Relaxed structures: BaIn

The crystal structure of BaIn was changed from P-1 to I4/mmm, CsCl type or Pnma. The composition was held, and the atoms and the lattice relaxed within each structure's symmetry.

BaIn (P-1), relaxed in PBEsol:
{"group": "P-1", "cell": {"a": 6.518, "b": 6.626, "c": 7.074, "alpha": 105.9, "beta": 98.85, "gamma": 93.02}, "sites": [["Ba", "2i", 0.172, 0.3258, 0.6524], ["Ba", "2i", 0.249, 0.846, 0.0489], ["In", "2i", 0.3095, 0.3985, 0.1995], ["In", "2i", 0.38, 0.8127, 0.5563]]}

BaIn (P-1), relaxed in HSE06:
{"group": "P-1", "cell": {"a": 6.743, "b": 6.789, "c": 7.134, "alpha": 99.29, "beta": 104.69, "gamma": 94.3}, "sites": [["Ba", "2i", 0.1523, 0.7503, 0.9508], ["Ba", "2i", 0.3188, 0.1734, 0.6431], ["In", "2i", 0.1921, 0.6173, 0.4488], ["In", "2i", 0.4004, 0.3191, 0.1942]]}

BaIn (I4/mmm), relaxed in PBEsol:
{"group": "I4/mmm", "cell": {"a": 7.871, "c": 9.109}, "sites": [["Ba", "4d", 0, 0.5, 0.25], ["Ba", "4e", 0, 0, 0.1887], ["In", "8h", 0.1972, 0.1972, 0.5]]}

BaIn (I4/mmm), relaxed in r2SCAN:
{"group": "I4/mmm", "cell": {"a": 8.015, "c": 9.343}, "sites": [["Ba", "4d", 0, 0.5, 0.25], ["Ba", "4e", 0, 0, 0.1886], ["In", "8h", 0.1941, 0.1941, 0.5]]}

BaIn (I4/mmm), relaxed in HSE06:
{"group": "I4/mmm", "cell": {"a": 8.043, "c": 9.339}, "sites": [["Ba", "4d", 0, 0.5, 0.25], ["Ba", "4e", 0, 0, 0.1909], ["In", "8h", 0.1954, 0.1954, 0.5]]}

BaIn (Pm-3m), unstable to distortion according to a learned potential, relaxed in PBEsol:
{"group": "Pm-3m", "cell": {"a": 4.178}, "sites": [["Ba", "1a", 0, 0, 0], ["In", "1b", 0.5, 0.5, 0.5]]}

BaIn (Pm-3m), unstable to distortion according to a learned potential, relaxed in r2SCAN:
{"group": "Pm-3m", "cell": {"a": 4.265}, "sites": [["Ba", "1a", 0, 0, 0], ["In", "1b", 0.5, 0.5, 0.5]]}

BaIn (Pm-3m), unstable to distortion according to a learned potential, relaxed in HSE06:
{"group": "Pm-3m", "cell": {"a": 4.271}, "sites": [["Ba", "1a", 0, 0, 0], ["In", "1b", 0.5, 0.5, 0.5]]}

BaIn (Cmcm), unstable to distortion according to a learned potential, relaxed in PBEsol:
{"group": "Cmcm", "cell": {"a": 4.286, "b": 13.725, "c": 5.142}, "sites": [["Ba", "4c", 0, 0.149, 0.75], ["In", "4c", 0, 0.4355, 0.75]]}

BaIn (Cmcm), unstable to distortion according to a learned potential, relaxed in r2SCAN (doubtful: it relaxed to a cell whose proportions differ from the given one's by over 8%):
{"group": "Cmcm", "cell": {"a": 4.741, "b": 13.607, "c": 5.098}, "sites": [["Ba", "4c", 0, 0.1441, 0.75], ["In", "4c", 0, 0.4345, 0.75]]}

BaIn (Cmcm), unstable to distortion according to a learned potential, relaxed in HSE06 (doubtful: it relaxed to a cell whose proportions differ from the given one's by over 8%):
{"group": "Cmcm", "cell": {"a": 4.726, "b": 13.716, "c": 5.106}, "sites": [["Ba", "4c", 0, 0.1446, 0.75], ["In", "4c", 0, 0.4354, 0.75]]}
